Relaxed structures: Zr2PtNiSn2

Films of Zr2PtNiSn2 with (11-20) faces were cut to different thicknesses. Each has the bulk's composition, and bare surfaces. Indices refer to the conventional cell of the ordered crystal (R3m). On the cubic axes of the simpler crystal in which Ni and Pt aren't told apart, (11-20) is of the type {110}. The in-plane lattice was held at the bulk's, and all atoms relaxed.

Zr2PtNiSn2 (R3m), relaxed in PBE (Quantum ESPRESSO):
{"group": "R3m", "cell": {"a": 4.444, "c": 21.768}, "sites": [["Ni", "3a", 0, 0, 0.8754], ["Pt", "3a", 0, 0, 0.3746], ["Sn", "3a", 0, 0, 0.2466], ["Sn", "3a", 0, 0, 0.7539], ["Zr", "3a", 0, 0, 0.5024], ["Zr", "3a", 0, 0, 0.9972]]}

The (11-20) surface of Zr2PtNiSn2 (R3m), 4.4 Å film, relaxed in PBE (Quantum ESPRESSO):
12
Lattice="7.6963 0.0002 0 -2.5668 7.2576 0 0 0 15.2237" pbc="T T F"
Sn 1.294 1.905 6.299
Sn 3.768 5.406 6.322
Pt -1.256 6.329 6.517
Ni 3.875 2.704 6.651
Zr 6.378 3.596 6.745
Zr 3.896 0.018 6.761
Zr 2.612 3.647 8.463
Zr 5.094 7.224 8.478
Ni 2.592 6.333 8.572
Pt 0.028 2.7 8.706
Sn 5.051 1.777 8.902
Sn 0.01 5.534 8.925

The (11-20) surface of Zr2PtNiSn2 (R3m), 6.7 Å film, relaxed in PBE (Quantum ESPRESSO):
18
Lattice="7.6963 0.0002 0 -2.5668 7.2576 0 0 0 17.4473" pbc="T T F"
Sn 1.32 1.899 6.292
Sn 3.733 5.412 6.385
Zr 3.878 0.061 6.594
Zr 6.332 3.596 6.553
Pt -1.266 6.331 6.608
Ni 3.885 2.702 6.675
Sn 5.118 1.753 8.724
Pt -0.031 2.733 8.724
Zr 2.663 3.615 8.724
Sn 0.146 5.427 8.724
Ni 2.527 6.4 8.724
Zr 5.105 7.202 8.724
Ni 3.885 2.702 10.773
Pt -1.266 6.331 10.84
Zr 3.878 0.061 10.854
Zr 6.332 3.596 10.894
Sn 3.733 5.412 11.062
Sn 1.32 1.899 11.155

The (11-20) surface of Zr2PtNiSn2 (R3m), 8.9 Å film, relaxed in PBE (Quantum ESPRESSO):
24
Lattice="7.6963 0.0002 0 -2.5668 7.2576 0 0 0 19.671" pbc="T T F"
Sn 1.293 1.91 6.264
Sn 3.717 5.438 6.333
Zr 6.342 3.593 6.603
Pt -1.259 6.332 6.602
Zr 3.902 0.041 6.66
Ni 3.877 2.702 6.7
Pt -0.014 2.715 8.717
Zr 2.635 3.634 8.655
Ni 2.559 6.375 8.723
Zr 5.091 7.214 8.653
Sn 5.089 1.777 8.801
Sn 0.111 5.446 8.766
Sn 1.394 1.817 10.905
Ni 3.843 2.746 10.948
Sn 3.805 5.405 10.87
Zr 3.918 0.006 11.016
Zr 6.374 3.585 11.018
Pt -1.298 6.343 10.954
Zr 2.618 3.67 13.011
Ni 2.593 6.331 12.971
Pt 0.024 2.703 13.069
Zr 5.059 7.222 13.068
Sn 5 1.809 13.338
Sn 0.009 5.539 13.407
